Relaxed structures: Hf2Ga

One point defect at a time was put into Hf2Ga: Ga-on-Hf antisite; Ga interstitial. The perfect cell has 24 atoms. Its lattice was held, and the atoms relaxed.

A neutral Ga-on-Hf antisite in Hf2Ga (I4/mcm), 24-atom cell, relaxed in PBE (GPAW):
{"group": "Imm2", "cell": {"a": 9.523, "b": 10.59, "c": 9.523}, "sites": [["Ga", "2a", 0, 0, 0.8531], ["Ga", "8e", 0.2462, 0.3744, 0.248], ["Ga", "8e", 0.2479, 0.1247, 0.2473], ["Hf", "2a", 0, 0, 0.1571], ["Hf", "2b", 0, 0.5, 0.1547], ["Hf", "2b", 0, 0.5, 0.845], ["Hf", "4c", 0.153, 0.5, 0.5002], ["Hf", "4c", 0.1566, 0, 0.4982], ["Hf", "4d", 0, 0.2506, 0.3531], ["Hf", "4d", 0, 0.2511, 0.6581], ["Hf", "8e", 0.156, 0.2535, 0.9974]]}

A neutral Ga interstitial in Hf2Ga (I4/mcm), 24-atom cell, relaxed in PBE (GPAW):
25
Lattice="0 -6.7335 5.2949 6.7335 0 -5.2949 0 6.7335 5.2949" pbc="T T T"
Ga 6.638 -0.049 -4.066
Ga 6.638 -0.049 -1.276
Hf 4.402 1.035 -0.107
Hf 5.701 4.397 -0.051
Hf 5.7 -2.337 0.004
Hf 2.34 -1.027 -0.039
Ga 3.318 -3.462 1.229
Ga 6.702 0.033 1.325
Ga 3.4 3.335 1.325
Hf 5.695 -4.405 2.624
Hf 1.236 -2.131 2.623
Hf 4.443 -1.474 2.625
Ga 4.386 1.019 2.621
Hf 1.893 1.077 2.625
Hf 6.116 2.75 2.625
Hf 4.368 5.698 2.624
Ga 6.703 0.033 3.922
Ga 3.4 3.336 3.922
Ga 3.318 -3.462 4.018
Hf 1.03 2.334 5.244
Hf 1.03 -4.4 5.299
Hf 2.34 -1.027 5.288
Hf 4.402 1.035 5.351
Hf 1.04 -2.327 7.918
Hf 2.332 1.001 7.919
